Relaxed structures: Ge3C

Films of Ge3C with (11-20) faces were cut to different thicknesses. Each has the bulk's composition, and bare surfaces. The in-plane lattice was held at the bulk's, and all atoms relaxed.

The (11-20) surface of Ge3C (P3m1), 3.6 Å film, relaxed in LDA (GPAW):
16
Lattice="11.996 0 0 0 6.1957 0 0 0 14.7885" pbc="T T F"
Ge 7.114 2.932 5.923
Ge 3.913 4.824 5.963
Ge 4.992 2.996 7.069
Ge 11.012 3.085 7.245
C 0.867 3.152 7.212
C 10.06 4.649 7.204
Ge 1.829 4.739 7.155
Ge 8.197 4.6 7.29
Ge 8.197 1.502 7.499
Ge 11.012 6.183 7.544
C 0.867 0.054 7.577
Ge 1.829 1.641 7.633
C 10.06 1.551 7.584
Ge 4.992 6.094 7.72
Ge 3.913 1.726 8.825
Ge 7.114 6.03 8.865

The (11-20) surface of Ge3C (P3m1), 5.4 Å film, relaxed in LDA (GPAW):
24
Lattice="11.996 0 0 0 6.1957 0 0 0 16.5771" pbc="T T F"
Ge 7.448 3.566 5.914
Ge 3.889 5.321 5.891
Ge 5.057 3.237 6.588
Ge 8.166 1.386 6.767
Ge 10.921 3.052 6.868
Ge 1.717 4.795 6.926
C 10 1.346 7.528
C 0.838 3.138 7.542
Ge 1.778 1.581 8.289
Ge 4.187 1.7 8.289
Ge 8.233 3.958 8.289
C 10.17 4.242 8.289
Ge 4.653 5.454 8.289
C 0.906 6.036 8.289
Ge 10.953 6.005 8.289
Ge 7 6.081 8.289
C 10 1.346 9.049
C 0.838 3.138 9.035
Ge 10.921 3.052 9.709
Ge 1.717 4.795 9.651
Ge 8.166 1.386 9.81
Ge 5.057 3.237 9.989
Ge 7.448 3.566 10.664
Ge 3.889 5.321 10.686

The (11-20) surface of Ge3C (P3m1), 7.2 Å film, relaxed in LDA (GPAW):
32
Lattice="11.996 0 0 0 6.1957 0 0 0 18.3656" pbc="T T F"
Ge 7.386 3.5 5.69
Ge 3.741 5.335 5.795
Ge 4.999 3.371 6.479
Ge 8.293 1.465 6.713
C 0.905 3.085 6.996
C 10.136 1.284 7.057
Ge 11.049 2.942 7.126
Ge 1.71 4.802 7.109
Ge 8.203 4.013 8.05
Ge 4.874 5.796 8.046
Ge 4.035 1.894 8.194
Ge 1.562 1.826 8.311
C 10.177 4.204 8.309
C 0.835 6.092 8.309
Ge 7.241 6.186 8.267
Ge 10.823 6.162 8.328
Ge 10.823 3.064 10.037
C 10.177 1.106 10.056
C 0.835 2.994 10.056
Ge 7.241 3.088 10.098
Ge 1.562 4.924 10.054
Ge 4.035 4.992 10.171
Ge 8.203 0.915 10.316
Ge 4.874 2.699 10.32
Ge 11.049 6.04 11.24
Ge 1.71 1.704 11.257
C 10.136 4.381 11.309
C 0.905 6.183 11.37
Ge 8.293 4.563 11.652
Ge 4.999 0.273 11.887
Ge 3.741 2.238 12.57
Ge 7.386 0.402 12.676

The (11-20) surface of Ge3C (P3m1), 8.9 Å film, relaxed in LDA (GPAW):
40
Lattice="11.996 0 0 0 6.1957 0 0 0 20.1542" pbc="T T F"
Ge 7.442 3.582 5.708
Ge 3.685 5.411 5.781
Ge 4.982 3.43 6.384
Ge 8.35 1.481 6.592
C 0.915 3.115 7.03
C 10.162 1.297 7.08
Ge 11.07 2.951 7.201
Ge 1.729 4.814 7.172
Ge 4.01 1.922 8.037
Ge 4.864 5.841 8.002
Ge 8.241 4.021 8.085
Ge 7.253 6.183 8.08
Ge 1.552 1.884 8.414
C 10.203 4.211 8.426
C 0.834 6.121 8.424
Ge 10.83 6.195 8.419
Ge 8.209 0.941 10.077
C 10.222 0.984 10.077
Ge 4.899 2.806 10.077
C 0.884 2.918 10.077
Ge 10.844 3.024 10.077
Ge 7.265 3.116 10.077
Ge 1.436 4.996 10.077
Ge 3.921 4.991 10.077
Ge 1.552 1.884 11.74
C 10.203 4.211 11.728
C 0.834 6.121 11.73
Ge 10.83 6.195 11.735
Ge 4.01 1.922 12.117
Ge 8.241 4.021 12.069
Ge 7.253 6.183 12.074
Ge 4.864 5.841 12.152
Ge 11.07 2.951 12.953
Ge 1.729 4.814 12.983
C 10.162 1.297 13.074
C 0.915 3.115 13.124
Ge 8.35 1.481 13.562
Ge 4.982 3.43 13.77
Ge 7.442 3.582 14.446
Ge 3.685 5.411 14.373
